Relaxed structures: InGa3

Films of InGa3 with (100) faces were cut to different thicknesses. Each has the bulk's composition, and bare surfaces. Indices refer to the conventional cell of the ordered crystal (I4/mmm). On the tetragonal axes of the simpler crystal in which Ga and In aren't told apart, (100) is of the type {110}. The in-plane lattice was held at the bulk's, and all atoms relaxed.

InGa3 (I4/mmm), relaxed in PBEsol:
{"group": "I4/mmm", "cell": {"a": 4.068, "c": 9.565}, "sites": [["Ga", "2b", 0, 0, 0.5], ["Ga", "4d", 0, 0.5, 0.25], ["In", "2a", 0, 0, 0]]}

The (100) surface of InGa3 (I4/mmm), 4.1 Å film, relaxed in r2SCAN:
8
Lattice="9.6563 0 0 0 4.0797 0 0 0 15.034" pbc="T T F"
In 4.828 2.04 5.37
Ga 1.808 0 6.972
Ga 7.848 0 6.972
Ga 0 2.04 7.372
Ga 4.828 0 7.662
Ga 3.02 2.04 8.062
Ga 6.636 2.04 8.062
In 0 0 9.664

The (100) surface of InGa3 (I4/mmm), 4.1 Å film, relaxed in PBEsol:
8
Lattice="9.5648 0 0 0 4.0679 0 0 0 15.034" pbc="T T F"
In 4.782 2.034 5.501
Ga 1.848 0 6.902
Ga 7.717 0 6.902
Ga 0 2.034 7.278
Ga 4.782 0 7.756
Ga 2.935 2.034 8.132
Ga 6.63 2.034 8.132
In 0 0 9.533

The (100) surface of InGa3 (I4/mmm), 6.1 Å film, relaxed in r2SCAN:
12
Lattice="9.6563 0 0 0 4.0797 0 0 0 17.0679" pbc="T T F"
In 4.828 2.04 5.938
Ga 0 2.04 6.469
Ga 2.461 0 6.77
Ga 7.195 0 6.77
In 0 0 8.534
Ga 4.828 0 8.534
Ga 2.899 2.04 8.534
Ga 6.757 2.04 8.534
Ga 2.461 0 10.298
Ga 7.195 0 10.298
Ga 0 2.04 10.599
In 4.828 2.04 11.13

The (100) surface of InGa3 (I4/mmm), 6.1 Å film, relaxed in PBEsol:
12
Lattice="9.5648 0 0 0 4.0679 0 0 0 17.0679" pbc="T T F"
In 4.782 2.034 6.11
Ga 0 2.034 6.417
Ga 2.439 0 6.682
Ga 7.126 0 6.682
In 0 0 8.534
Ga 4.782 0 8.534
Ga 2.588 2.034 8.534
Ga 6.977 2.034 8.534
Ga 2.439 0 10.386
Ga 7.126 0 10.386
Ga 0 2.034 10.651
In 4.782 2.034 10.958

The (100) surface of InGa3 (I4/mmm), 8.1 Å film, relaxed in r2SCAN:
16
Lattice="9.6563 0 0 0 4.0797 0 0 0 19.1019" pbc="T T F"
In 4.828 2.04 6.067
Ga 0 2.04 6.29
Ga 2.558 0 6.766
Ga 7.098 0 6.766
In 0 0 8.415
Ga 4.828 0 8.572
Ga 2.615 2.04 8.606
Ga 7.041 2.04 8.606
Ga 2.213 0 10.496
Ga 7.444 0 10.496
Ga 0 2.04 10.53
In 4.828 2.04 10.687
Ga 2.27 2.04 12.336
Ga 7.387 2.04 12.336
Ga 4.828 0 12.811
In 0 0 13.035

The (100) surface of InGa3 (I4/mmm), 8.1 Å film, relaxed in PBEsol:
16
Lattice="9.5648 0 0 0 4.0679 0 0 0 19.1019" pbc="T T F"
In 4.782 2.034 6.117
Ga 0 2.034 6.43
Ga 2.403 0 6.678
Ga 7.162 0 6.678
Ga 4.782 0 8.425
In 0 0 8.576
Ga 2.496 2.034 8.576
Ga 7.069 2.034 8.576
Ga 2.286 0 10.526
Ga 7.278 0 10.526
In 4.782 2.034 10.525
Ga 0 2.034 10.677
Ga 2.38 2.034 12.424
Ga 7.185 2.034 12.424
Ga 4.782 0 12.672
In 0 0 12.985

The (100) surface of InGa3 (I4/mmm), 10.2 Å film, relaxed in r2SCAN:
20
Lattice="9.6563 0 0 0 4.0797 0 0 0 21.1358" pbc="T T F"
In 4.828 2.04 6.087
Ga 0 2.04 6.26
Ga 2.533 0 6.641
Ga 7.123 0 6.641
In 0 0 8.436
Ga 4.828 0 8.464
Ga 2.551 2.04 8.545
Ga 7.105 2.04 8.545
Ga 2.327 0 10.568
Ga 7.329 0 10.568
Ga 0 2.04 10.568
In 4.828 2.04 10.568
Ga 2.551 2.04 12.59
Ga 7.105 2.04 12.59
In 0 0 12.7
Ga 4.828 0 12.672
Ga 2.533 0 14.495
Ga 7.123 0 14.495
Ga 0 2.04 14.876
In 4.828 2.04 15.049

The (100) surface of InGa3 (I4/mmm), 10.2 Å film, relaxed in PBEsol:
20
Lattice="9.5648 0 0 0 4.0679 0 0 0 21.1358" pbc="T T F"
In 4.782 2.034 6.194
Ga 0 2.034 6.326
Ga 2.364 0 6.573
Ga 7.201 0 6.573
Ga 4.782 0 8.449
In 0 0 8.508
Ga 2.444 2.034 8.54
Ga 7.121 2.034 8.54
Ga 2.38 0 10.568
Ga 7.184 0 10.568
Ga 0 2.034 10.568
In 4.782 2.034 10.568
In 0 0 12.628
Ga 2.444 2.034 12.596
Ga 7.121 2.034 12.596
Ga 4.782 0 12.687
Ga 2.364 0 14.563
Ga 7.201 0 14.563
Ga 0 2.034 14.81
In 4.782 2.034 14.941
